Relaxed structures: YRh2PdGa4

One point defect at a time was put into YRh2PdGa4: Ga vacancy (10-fold site); Pd vacancy; Ga-on-Pd antisite. The perfect cell has 32 atoms. Its lattice was held, and the atoms relaxed.

YRh2PdGa4 (R-3m), relaxed in PBEsol:
{"group": "R-3m", "cell": {"a": 4.209, "c": 25.306}, "sites": [["Ga", "6c", 0, 0, 0.1287], ["Ga", "6c", 0, 0, 0.3975], ["Pd", "3b", 0, 0, 0.5], ["Rh", "6c", 0, 0, 0.2333], ["Y", "3a", 0, 0, 0]]}

YRh2PdGa4 (R-3m), relaxed in r2SCAN+D3(BJ):
{"group": "R-3m", "cell": {"a": 4.202, "c": 25.49}, "sites": [["Ga", "6c", 0, 0, 0.1288], ["Ga", "6c", 0, 0, 0.3985], ["Pd", "3b", 0, 0, 0.5], ["Rh", "6c", 0, 0, 0.233], ["Y", "3a", 0, 0, 0]]}

A neutral Ga vacancy (10-fold site) in YRh2PdGa4 (R-3m), 32-atom cell, relaxed in r2SCAN:
{"group": "R3m", "cell": {"a": 8.437, "c": 25.749}, "sites": [["Ga", "3a", 0, 0, 0.3711], ["Ga", "3a", 0, 0, 0.6293], ["Ga", "3a", 0, 0, 0.8996], ["Ga", "9b", 0.0009, 0.5004, 0.6296], ["Ga", "9b", 0.0025, 0.5012, 0.8983], ["Ga", "9b", 0.1667, 0.3334, 0.4337], ["Ga", "9b", 0.17, 0.3401, 0.7063], ["Pd", "3a", 0, 0, 0.0021], ["Pd", "9b", 0.1678, 0.3356, 0.3328], ["Rh", "3a", 0, 0, 0.2669], ["Rh", "3a", 0, 0, 0.7314], ["Rh", "9b", 0.0008, 0.5004, 0.2674], ["Rh", "9b", 0.1691, 0.3382, 0.0662], ["Y", "3a", 0, 0, 0.5003], ["Y", "9b", 0.1667, 0.3333, 0.8314]]}

A neutral Ga vacancy (10-fold site) in YRh2PdGa4 (R-3m), 32-atom cell, relaxed in PBEsol:
{"group": "R3m", "cell": {"a": 8.418, "c": 25.306}, "sites": [["Ga", "3a", 0, 0, 0.1281], ["Ga", "3a", 0, 0, 0.6028], ["Ga", "3a", 0, 0, 0.8709], ["Ga", "9b", 0.0009, 0.5004, 0.3978], ["Ga", "9b", 0.0063, 0.5032, 0.1273], ["Ga", "9b", 0.1671, 0.3341, 0.2039], ["Ga", "9b", 0.1674, 0.3348, 0.9361], ["Pd", "3a", 0, 0, 0.4978], ["Pd", "9b", 0.0021, 0.501, 0.5004], ["Rh", "3a", 0, 0, 0.2335], ["Rh", "3a", 0, 0, 0.7675], ["Rh", "9b", 0.0005, 0.5002, 0.2336], ["Rh", "9b", 0.004, 0.502, 0.7658], ["Y", "3a", 0, 0, 0.9996], ["Y", "9b", 0.0082, 0.5041, 0.0025]]}

A neutral Ga vacancy (10-fold site) in YRh2PdGa4 (R-3m), 32-atom cell, relaxed in r2SCAN+D3(BJ):
{"group": "R3m", "cell": {"a": 8.405, "c": 25.49}, "sites": [["Ga", "3a", 0, 0, 0.1283], ["Ga", "3a", 0, 0, 0.6014], ["Ga", "3a", 0, 0, 0.8709], ["Ga", "9b", 0.0004, 0.5002, 0.3989], ["Ga", "9b", 0.0064, 0.5032, 0.1271], ["Ga", "9b", 0.1672, 0.3343, 0.2039], ["Ga", "9b", 0.1679, 0.3357, 0.9355], ["Pd", "3a", 0, 0, 0.4977], ["Pd", "9b", 0.002, 0.501, 0.5005], ["Rh", "3a", 0, 0, 0.2334], ["Rh", "3a", 0, 0, 0.768], ["Rh", "9b", 0.0036, 0.5018, 0.7662], ["Rh", "9b", 0.1668, 0.3337, 0.5666], ["Y", "3a", 0, 0, 0.9996], ["Y", "9b", 0.0042, 0.5021, 0.0024]]}

A neutral Pd vacancy in YRh2PdGa4 (R-3m), 32-atom cell, relaxed in r2SCAN:
{"group": "R-3m", "cell": {"a": 8.437, "c": 25.749}, "sites": [["Ga", "6c", 0, 0, 0.0936], ["Ga", "6c", 0, 0, 0.3693], ["Ga", "18h", 0.0048, 0.5024, 0.8994], ["Ga", "18h", 0.016, 0.508, 0.6324], ["Pd", "9e", 0, 0.5, 0], ["Rh", "6c", 0, 0, 0.2679], ["Rh", "18h", 0.0057, 0.5028, 0.2652], ["Y", "3b", 0, 0, 0.5], ["Y", "9d", 0, 0.5, 0.5]]}

A neutral Pd vacancy in YRh2PdGa4 (R-3m), 32-atom cell, relaxed in PBEsol:
{"group": "R-3m", "cell": {"a": 8.418, "c": 25.306}, "sites": [["Ga", "6c", 0, 0, 0.1302], ["Ga", "6c", 0, 0, 0.4051], ["Ga", "18h", 0.0046, 0.5023, 0.3979], ["Ga", "18h", 0.0157, 0.5079, 0.132], ["Pd", "9d", 0, 0.5, 0.5], ["Rh", "6c", 0, 0, 0.2328], ["Rh", "18h", 0.006, 0.503, 0.7643], ["Y", "3a", 0, 0, 0], ["Y", "9e", 0, 0.5, 0]]}

A neutral Pd vacancy in YRh2PdGa4 (R-3m), 32-atom cell, relaxed in r2SCAN+D3(BJ):
{"group": "R-3m", "cell": {"a": 8.405, "c": 25.49}, "sites": [["Ga", "6c", 0, 0, 0.1304], ["Ga", "6c", 0, 0, 0.4061], ["Ga", "18h", 0.0049, 0.5024, 0.3988], ["Ga", "18h", 0.0165, 0.5082, 0.1324], ["Pd", "9d", 0, 0.5, 0.5], ["Rh", "6c", 0, 0, 0.2325], ["Rh", "18h", 0.0057, 0.5028, 0.7646], ["Y", "3a", 0, 0, 0], ["Y", "9e", 0, 0.5, 0]]}

A neutral Ga-on-Pd antisite in YRh2PdGa4 (R-3m), 32-atom cell, relaxed in r2SCAN:
{"group": "R-3m", "cell": {"a": 8.437, "c": 25.749}, "sites": [["Ga", "3a", 0, 0, 0], ["Ga", "6c", 0, 0, 0.1016], ["Ga", "6c", 0, 0, 0.37], ["Ga", "18h", 0.0031, 0.5015, 0.1014], ["Ga", "18h", 0.0057, 0.5028, 0.3725], ["Pd", "9e", 0, 0.5, 0], ["Rh", "6c", 0, 0, 0.2651], ["Rh", "18h", 0.0004, 0.5002, 0.7311], ["Y", "3b", 0, 0, 0.5], ["Y", "9d", 0, 0.5, 0.5]]}

A neutral Ga-on-Pd antisite in YRh2PdGa4 (R-3m), 32-atom cell, relaxed in PBEsol:
{"group": "R-3m", "cell": {"a": 8.418, "c": 25.306}, "sites": [["Ga", "3b", 0, 0, 0.5], ["Ga", "6c", 0, 0, 0.1297], ["Ga", "6c", 0, 0, 0.3969], ["Ga", "18h", 0.0026, 0.5013, 0.603], ["Ga", "18h", 0.005, 0.5025, 0.8726], ["Pd", "9d", 0, 0.5, 0.5], ["Rh", "6c", 0, 0, 0.2358], ["Rh", "18h", 0.0009, 0.5005, 0.7674], ["Y", "3a", 0, 0, 0], ["Y", "9e", 0, 0.5, 0]]}

A neutral Ga-on-Pd antisite in YRh2PdGa4 (R-3m), 32-atom cell, relaxed in r2SCAN+D3(BJ):
{"group": "R-3m", "cell": {"a": 8.405, "c": 25.49}, "sites": [["Ga", "3b", 0, 0, 0.5], ["Ga", "6c", 0, 0, 0.1297], ["Ga", "6c", 0, 0, 0.3979], ["Ga", "18h", 0.003, 0.5015, 0.602], ["Ga", "18h", 0.0053, 0.5026, 0.8726], ["Pd", "9d", 0, 0.5, 0.5], ["Rh", "6c", 0, 0, 0.2353], ["Rh", "18h", 0.0004, 0.5002, 0.2317], ["Y", "3a", 0, 0, 0], ["Y", "9e", 0, 0.5, 0]]}
